Magnetic moments of Sm3Ni2Cd (Fd-3m)

The starting structure is that of Zr3Au2Al (Fd-3m), with Zr replaced by Sm, Au replaced by Ni, and Al replaced by Cd.

Method
VASP relaxed the atoms and the lattice in PBE, with PBE PAW potentials (Ni_pv, Cd, Sm_3), a 520 eV cutoff, Gaussian smearing of 0.1 eV and 4×4×4 k-points along the computed cell's own vectors. The spins are collinear and spin–orbit coupling is left out, so no moment has an orbital part. An atom's moment is the part within a sphere round it, so the atoms' moments needn't add up to the cell's.

Computing times, on virtual CPUs of a shared Intel Xeon server
Method | k-points | Work | Runs | Total CPU time
PBE (VASP) | 4×4×4 | 1 cell of 24 atoms, relaxed | 5 | 6.8 h
A total includes any relaxation, mostly from another method's geometry, and further runs for band edges, spin states, other properties or references, whose cells and meshes can differ.

The 4f electrons of Sm are frozen in the core, as in Sm³⁺, so no computed moment includes theirs. By Hund's rules the free ion has 0.71 μB, from spin and orbit together, and a crystal's field can lower that. The PBE formation energy is against the pure elements, each relaxed by the same method, and has no fitted corrections. In a test on known compounds, such values lay typically 0.05 eV per atom from measured enthalpies, and over 0.18 in one case of ten. It doesn't show whether the crystal is stable against other compounds.

Structure
The crystal is cubic, Fd-3m (No. 227, origin choice 1), with a = 12.992 Å. These and the sites are of the conventional cell, and the computed one has 24 atoms.

Element | Site | Position | Spin moment in PBE, without the 4f electrons of Sm (μB)
Ni | 32e | 0.0922, 0.0922, 0.4078 | 0.00
Cd | 16d | 0.1250, 0.1250, 0.6250 | 0.00
Sm | 48f | 0, 0, 0.1971 | 0.00

Results
Property | Method and value
Net spin moment of the 24-atom cell, without the 4f electrons of Sm | PBE gives 0.00 μB
Formation energy | PBE gives −0.164 eV/atom
Volume | PBE gives 22.84 Å³ per atom

In PBE the state given has no atom with a moment of 0.1 μB or more, and no gap or one of under 0.1 eV. Its spins started with sizes of 1.5 μB on Ni. The crystal was first relaxed from a start with parallel spins, and two other patterns of signs were then tried at that geometry. Both ended with much the same moments as the first. An order that wasn't tried may lie lower. The relaxation kept the symmetry of the atoms and their starting spins. Any distortions of under 0.02 Å were then averaged out.